Relaxed structures: Mg2CdZnS4

In Mg2CdZnS4, every Zn atom was replaced by Be or Ca. Each began in the structure of Mg2CdZnS4, and the atoms and the lattice relaxed within its symmetry.

Mg2CdZnS4 (Cm), relaxed in PBEsol (VASP):
{"group": "Cm", "cell": {"a": 14.616, "b": 3.978, "c": 6.924, "beta": 118.03}, "sites": [["Cd", "2a", 0.2506, 0.5, 0.419], ["Mg", "2a", 0.007, 0.5, 0.8402], ["Mg", "2a", 0.4965, 0.5, 0.331], ["S", "2a", 0.0563, 0.5, 0.2261], ["S", "2a", 0.0674, 0, 0.7296], ["S", "2a", 0.3058, 0.5, 0.1228], ["S", "2a", 0.3172, 0, 0.6683], ["Zn", "2a", 0.2492, 0, 0.9131]]}

Mg2CdZnS4 (Cm), relaxed in LDA (SIESTA):
{"group": "Cm", "cell": {"a": 14.546, "b": 3.962, "c": 6.886, "beta": 118.03}, "sites": [["Cd", "2a", 0.2504, 0.5, 0.4186], ["Mg", "2a", 0.0067, 0.5, 0.84], ["Mg", "2a", 0.4966, 0.5, 0.3315], ["S", "2a", 0.0569, 0.5, 0.2268], ["S", "2a", 0.0675, 0, 0.7302], ["S", "2a", 0.3058, 0.5, 0.1236], ["S", "2a", 0.3167, 0, 0.6659], ["Zn", "2a", 0.2495, 0, 0.9133]]}

Mg2CdCaS4 (Cm), relaxed in PBE (CP2K):
{"group": "Cm", "cell": {"a": 15.458, "b": 4.232, "c": 7.294, "beta": 117.91}, "sites": [["Ca", "2a", 0.2517, 0, 0.9255], ["Cd", "2a", 0.2483, 0.5, 0.4109], ["Mg", "2a", 0.007, 0, 0.3435], ["Mg", "2a", 0.4954, 0, 0.8232], ["S", "2a", 0.0525, 0, 0.723], ["S", "2a", 0.0568, 0.5, 0.2189], ["S", "2a", 0.3128, 0, 0.6357], ["S", "2a", 0.3256, 0.5, 0.1692]]}

Mg2CdCaS4 (Cm), relaxed in LDA (SIESTA):
{"group": "Cm", "cell": {"a": 15.021, "b": 4.135, "c": 7.103, "beta": 117.78}, "sites": [["Ca", "2a", 0.2498, 0, 0.9261], ["Cd", "2a", 0.2497, 0.5, 0.4114], ["Mg", "2a", 0.0092, 0, 0.3431], ["Mg", "2a", 0.4949, 0, 0.825], ["S", "2a", 0.0503, 0, 0.7216], ["S", "2a", 0.0587, 0.5, 0.2196], ["S", "2a", 0.3108, 0, 0.6343], ["S", "2a", 0.3266, 0.5, 0.1688]]}
